Relaxed structures: MgPrNi4

One point defect at a time was put into MgPrNi4: Mg vacancy; Mg-on-Ni antisite; Pr vacancy. The perfect cell has 24 atoms. Its lattice was held, and the atoms relaxed.

MgPrNi4 (F-43m), spin-polarized, relaxed in PBEsol:
{"group": "F-43m", "cell": {"a": 6.92}, "sites": [["Mg", "4d", 0.25, 0.25, 0.75], ["Ni", "16e", 0.1238, 0.1238, 0.3762], ["Pr", "4a", 0, 0, 0]]}

A neutral Mg vacancy in MgPrNi4 (F-43m), 24-atom cell, spin-polarized, relaxed in PBEsol:
{"group": "P-43m", "cell": {"a": 6.92}, "sites": [["Mg", "3d", 0, 0, 0.5], ["Ni", "4e", 0.1233, 0.1233, 0.1233], ["Ni", "12i", 0.1174, 0.3682, 0.3682], ["Pr", "4e", 0.2775, 0.2775, 0.7225]]}

A neutral Mg-on-Ni antisite in MgPrNi4 (F-43m), 24-atom cell, spin-polarized, relaxed in PBEsol:
{"group": "R3m", "cell": {"a": 9.787, "c": 11.986}, "sites": [["Mg", "3a", 0, 0, 0.2449], ["Mg", "3a", 0, 0, 0.6235], ["Mg", "9b", 0.1702, 0.3403, 0.5842], ["Ni", "9b", 0.0005, 0.5003, 0.6237], ["Ni", "9b", 0.085, 0.1701, 0.7953], ["Ni", "9b", 0.1678, 0.0839, 0.4545], ["Ni", "18c", 0.0843, 0.416, 0.7921], ["Pr", "3a", 0, 0, 0.0006], ["Pr", "9b", 0.011, 0.5055, 0.0019]]}
